Relaxed structures: Cs2ClBr

In Cs2ClBr, a fraction x of the Cs atoms was replaced by Rb. Every composition used one cell of 8 atoms with 4 of these sites, and the atoms and the lattice relaxed.

Cs2ClBr (P4/mmm), relaxed in PBE (Quantum ESPRESSO):
{"group": "P4/mmm", "cell": {"a": 5.118, "c": 7.238}, "sites": [["Br", "1c", 0.5, 0.5, 0], ["Cl", "1b", 0, 0, 0.5], ["Cs", "1a", 0, 0, 0], ["Cs", "1d", 0.5, 0.5, 0.5]]}

CsRbClBr (P4/mmm), relaxed in PBE (Quantum ESPRESSO):
{"group": "P4/mmm", "cell": {"a": 4.969, "c": 7.133}, "sites": [["Br", "1c", 0.5, 0.5, 0], ["Cl", "1b", 0, 0, 0.5], ["Cs", "1d", 0.5, 0.5, 0.5], ["Rb", "1a", 0, 0, 0]]}

Rb2ClBr (P4/mmm), relaxed in PBE (Quantum ESPRESSO):
{"group": "P4/mmm", "cell": {"a": 4.856, "c": 6.868}, "sites": [["Br", "1c", 0.5, 0.5, 0], ["Cl", "1b", 0, 0, 0.5], ["Rb", "1a", 0, 0, 0], ["Rb", "1d", 0.5, 0.5, 0.5]]}
